Relaxed structures: Nb4CP3

One point defect at a time was put into Nb4CP3: C vacancy (site 2 of 2); Nb vacancy (site 6 of 8); Nb vacancy (site 7 of 8). The perfect cell has 48 atoms. Its lattice was held, and the atoms relaxed.

A neutral C vacancy (site 2 of 2) in Nb4CP3 (P3m1), 48-atom cell, relaxed in r2SCAN:
{"group": "P31m", "cell": {"a": 5.756, "c": 24.943}, "sites": [["C", "2b", "1/3", "2/3", 0.8841], ["C", "3c", 0, 0.665, 0.9888], ["Nb", "3c", 0, 0.3155, 0.0424], ["Nb", "3c", 0, 0.3329, 0.4376], ["Nb", "3c", 0, 0.333, 0.5695], ["Nb", "3c", 0, 0.3704, 0.9349], ["Nb", "3c", 0, 0.6449, 0.8341], ["Nb", "3c", 0, 0.6633, 0.1736], ["Nb", "3c", 0, 0.6658, 0.3059], ["Nb", "3c", 0, 0.6704, 0.7006], ["P", "1a", 0, 0, 0.1103], ["P", "1a", 0, 0, 0.3718], ["P", "1a", 0, 0, 0.6354], ["P", "2b", "1/3", "2/3", 0.1084], ["P", "2b", "1/3", "2/3", 0.3719], ["P", "2b", "1/3", "2/3", 0.6356], ["P", "3c", 0, 0.329, 0.7683], ["P", "3c", 0, 0.3325, 0.2401], ["P", "3c", 0, 0.6662, 0.5037]]}

A neutral C vacancy (site 2 of 2) in Nb4CP3 (P3m1), 48-atom cell, relaxed in LDA:
{"group": "P31m", "cell": {"a": 5.633, "c": 24.948}, "sites": [["C", "2b", "1/3", "2/3", 0.8842], ["C", "3c", 0, 0.6641, 0.9882], ["Nb", "3c", 0, 0.3271, 0.0415], ["Nb", "3c", 0, 0.3331, 0.5698], ["Nb", "3c", 0, 0.3331, 0.4379], ["Nb", "3c", 0, 0.3611, 0.9339], ["Nb", "3c", 0, 0.6472, 0.8348], ["Nb", "3c", 0, 0.6646, 0.1734], ["Nb", "3c", 0, 0.6664, 0.3057], ["Nb", "3c", 0, 0.6688, 0.7016], ["P", "1a", 0, 0, 0.1088], ["P", "1a", 0, 0, 0.3718], ["P", "1a", 0, 0, 0.6359], ["P", "2b", "1/3", "2/3", 0.1083], ["P", "2b", "1/3", "2/3", 0.3719], ["P", "2b", "1/3", "2/3", 0.6359], ["P", "3c", 0, 0.3288, 0.7688], ["P", "3c", 0, 0.333, 0.2398], ["P", "3c", 0, 0.6665, 0.5039]]}

A neutral Nb vacancy (site 6 of 8) in Nb4CP3 (P3m1), 48-atom cell, relaxed in r2SCAN:
{"group": "P31m", "cell": {"a": 5.756, "c": 24.943}, "sites": [["C", "3c", 0, 0.3329, 0.9879], ["C", "3c", 0, 0.6672, 0.881], ["Nb", "1a", 0, 0, 0.0394], ["Nb", "1a", 0, 0, 0.4422], ["Nb", "1a", 0, 0, 0.9276], ["Nb", "2b", "1/3", "2/3", 0.0381], ["Nb", "2b", "1/3", "2/3", 0.4467], ["Nb", "2b", "1/3", "2/3", 0.5778], ["Nb", "2b", "1/3", "2/3", 0.9269], ["Nb", "3c", 0, 0.327, 0.3097], ["Nb", "3c", 0, 0.3307, 0.1754], ["Nb", "3c", 0, 0.331, 0.8322], ["Nb", "3c", 0, 0.346, 0.6943], ["P", "1a", 0, 0, 0.2426], ["P", "1a", 0, 0, 0.7628], ["P", "2b", "1/3", "2/3", 0.2429], ["P", "2b", "1/3", "2/3", 0.7625], ["P", "3c", 0, 0.3201, 0.5103], ["P", "3c", 0, 0.6575, 0.3768], ["P", "3c", 0, 0.6638, 0.109], ["P", "3c", 0, 0.7003, 0.6318]]}

A neutral Nb vacancy (site 6 of 8) in Nb4CP3 (P3m1), 48-atom cell, relaxed in LDA:
{"group": "P31m", "cell": {"a": 5.633, "c": 24.948}, "sites": [["C", "3c", 0, 0.3331, 0.9866], ["C", "3c", 0, 0.6672, 0.8807], ["Nb", "1a", 0, 0, 0.0389], ["Nb", "1a", 0, 0, 0.4418], ["Nb", "1a", 0, 0, 0.9275], ["Nb", "2b", "1/3", "2/3", 0.0381], ["Nb", "2b", "1/3", "2/3", 0.4475], ["Nb", "2b", "1/3", "2/3", 0.5776], ["Nb", "2b", "1/3", "2/3", 0.9271], ["Nb", "3c", 0, 0.327, 0.3096], ["Nb", "3c", 0, 0.3316, 0.8326], ["Nb", "3c", 0, 0.3318, 0.1754], ["Nb", "3c", 0, 0.3484, 0.6948], ["P", "1a", 0, 0, 0.2424], ["P", "1a", 0, 0, 0.7624], ["P", "2b", "1/3", "2/3", 0.2429], ["P", "2b", "1/3", "2/3", 0.7629], ["P", "3c", 0, 0.3167, 0.5114], ["P", "3c", 0, 0.655, 0.3772], ["P", "3c", 0, 0.6647, 0.1084], ["P", "3c", 0, 0.7063, 0.6316]]}

A neutral Nb vacancy (site 7 of 8) in Nb4CP3 (P3m1), 48-atom cell, relaxed in r2SCAN:
{"group": "P31m", "cell": {"a": 5.756, "c": 24.943}, "sites": [["C", "1a", 0, 0, 0.9921], ["C", "2b", "1/3", "2/3", 0.9945], ["C", "3c", 0, 0.3341, 0.8877], ["Nb", "1a", 0, 0, 0.3017], ["Nb", "1a", 0, 0, 0.7036], ["Nb", "1a", 0, 0, 0.8402], ["Nb", "2b", "1/3", "2/3", 0.1659], ["Nb", "2b", "1/3", "2/3", 0.2973], ["Nb", "2b", "1/3", "2/3", 0.7042], ["Nb", "2b", "1/3", "2/3", 0.8404], ["Nb", "3c", 0, 0.6532, 0.0491], ["Nb", "3c", 0, 0.668, 0.5683], ["Nb", "3c", 0, 0.6707, 0.9348], ["Nb", "3c", 0, 0.672, 0.4344], ["P", "1a", 0, 0, 0.5017], ["P", "2b", "1/3", "2/3", 0.5015], ["P", "3c", 0, 0.2972, 0.1123], ["P", "3c", 0, 0.3346, 0.6359], ["P", "3c", 0, 0.3419, 0.3675], ["P", "3c", 0, 0.6669, 0.7694], ["P", "3c", 0, 0.6796, 0.2338]]}

A neutral Nb vacancy (site 7 of 8) in Nb4CP3 (P3m1), 48-atom cell, relaxed in LDA:
{"group": "P31m", "cell": {"a": 5.633, "c": 24.948}, "sites": [["C", "1a", 0, 0, 0.9929], ["C", "2b", "1/3", "2/3", 0.9941], ["C", "3c", 0, 0.334, 0.8883], ["Nb", "1a", 0, 0, 0.3016], ["Nb", "1a", 0, 0, 0.7041], ["Nb", "1a", 0, 0, 0.8413], ["Nb", "2b", "1/3", "2/3", 0.1656], ["Nb", "2b", "1/3", "2/3", 0.296], ["Nb", "2b", "1/3", "2/3", 0.7048], ["Nb", "2b", "1/3", "2/3", 0.8413], ["Nb", "3c", 0, 0.6502, 0.0489], ["Nb", "3c", 0, 0.6678, 0.5682], ["Nb", "3c", 0, 0.6695, 0.9354], ["Nb", "3c", 0, 0.6726, 0.434], ["P", "1a", 0, 0, 0.5016], ["P", "2b", "1/3", "2/3", 0.5011], ["P", "3c", 0, 0.2889, 0.1127], ["P", "3c", 0, 0.3349, 0.6362], ["P", "3c", 0, 0.3446, 0.3666], ["P", "3c", 0, 0.6671, 0.7704], ["P", "3c", 0, 0.6828, 0.2323]]}
